Relaxed structures: Ta3Al2C

In Ta3Al2C, one Al atom in 8 was replaced by Si or Sn. All runs used one cell of 24 atoms, in which the atoms and the lattice relaxed.

Si substituting for Al in Ta3Al2C (P4132), 1 in 8, relaxed in r2SCAN (our DFT code):
{"group": "R3", "cell": {"a": 9.964, "c": 12.17}, "sites": [["Al", "3a", 0, 0, 0.6799], ["Al", "9b", 0.0466, 0.5939, 0.7731], ["Al", "9b", 0.1201, 0.7397, 0.3099], ["C", "3a", 0, 0, 0.3748], ["C", "9b", 0.0841, 0.4174, 0.5408], ["Si", "3a", 0, 0, 0.0727], ["Ta", "9b", 0.0008, 0.83, 0.8763], ["Ta", "9b", 0.0563, 0.1934, 0.4892], ["Ta", "9b", 0.0895, 0.3366, 0.7084], ["Ta", "9b", 0.1926, 0.0564, 0.2599]]}

Si substituting for Al in Ta3Al2C (P4132), 1 in 8, relaxed in PBEsol (our DFT code):
{"group": "R3", "cell": {"a": 9.925, "c": 12.121}, "sites": [["Al", "3a", 0, 0, 0.6808], ["Al", "9b", 0.0462, 0.5931, 0.773], ["Al", "9b", 0.1205, 0.7407, 0.3101], ["C", "3a", 0, 0, 0.3748], ["C", "9b", 0.0841, 0.4174, 0.5405], ["Si", "3a", 0, 0, 0.072], ["Ta", "9b", 0.0009, 0.8304, 0.8765], ["Ta", "9b", 0.0562, 0.1935, 0.4892], ["Ta", "9b", 0.0894, 0.337, 0.7083], ["Ta", "9b", 0.1928, 0.0562, 0.2599]]}

Si substituting for Al in Ta3Al2C (P4132), 1 in 8, relaxed in N12 (VASP):
{"group": "R3", "cell": {"a": 9.884, "c": 12.071}, "sites": [["Al", "3a", 0, 0, 0.6807], ["Al", "9b", 0.0458, 0.5929, 0.7731], ["Al", "9b", 0.1206, 0.7405, 0.3102], ["C", "3a", 0, 0, 0.3748], ["C", "9b", 0.0841, 0.4174, 0.5408], ["Si", "3a", 0, 0, 0.0712], ["Ta", "9b", 0.0007, 0.8304, 0.8762], ["Ta", "9b", 0.056, 0.1936, 0.4891], ["Ta", "9b", 0.0887, 0.3361, 0.7083], ["Ta", "9b", 0.1929, 0.056, 0.2601]]}

Sn substituting for Al in Ta3Al2C (P4132), 1 in 8, relaxed in r2SCAN (our DFT code):
{"group": "R3", "cell": {"a": 10.022, "c": 12.268}, "sites": [["Al", "3a", 0, 0, 0.6791], ["Al", "9b", 0.0373, 0.5916, 0.7746], ["Al", "9b", 0.1211, 0.7395, 0.3097], ["C", "3a", 0, 0, 0.3749], ["C", "9b", 0.0006, 0.2493, 0.876], ["Sn", "3a", 0, 0, 0.0687], ["Ta", "9b", 0.0031, 0.422, 0.3753], ["Ta", "9b", 0.0556, 0.1931, 0.4887], ["Ta", "9b", 0.1618, 0.6683, 0.539], ["Ta", "9b", 0.1953, 0.0579, 0.2624]]}

Sn substituting for Al in Ta3Al2C (P4132), 1 in 8, relaxed in PBEsol (our DFT code):
{"group": "R3", "cell": {"a": 9.981, "c": 12.217}, "sites": [["Al", "3a", 0, 0, 0.6797], ["Al", "9b", 0.0367, 0.5906, 0.7743], ["Al", "9b", 0.1214, 0.7403, 0.3099], ["C", "3a", 0, 0, 0.3751], ["C", "9b", 0.0006, 0.2492, 0.8759], ["Sn", "3a", 0, 0, 0.0683], ["Ta", "9b", 0.0028, 0.4216, 0.3752], ["Ta", "9b", 0.0556, 0.1933, 0.4888], ["Ta", "9b", 0.162, 0.6681, 0.5391], ["Ta", "9b", 0.1953, 0.0577, 0.2624]]}

Sn substituting for Al in Ta3Al2C (P4132), 1 in 8, relaxed in N12 (VASP):
{"group": "R3", "cell": {"a": 9.941, "c": 12.159}, "sites": [["Al", "3a", 0, 0, 0.6797], ["Al", "9b", 0.0386, 0.591, 0.7739], ["Al", "9b", 0.121, 0.74, 0.3098], ["C", "3a", 0, 0, 0.3751], ["C", "9b", 0.0004, 0.2492, 0.8759], ["Sn", "3a", 0, 0, 0.0677], ["Ta", "9b", 0.0029, 0.4216, 0.3754], ["Ta", "9b", 0.0554, 0.1933, 0.4888], ["Ta", "9b", 0.1624, 0.668, 0.5397], ["Ta", "9b", 0.1951, 0.0572, 0.2623]]}
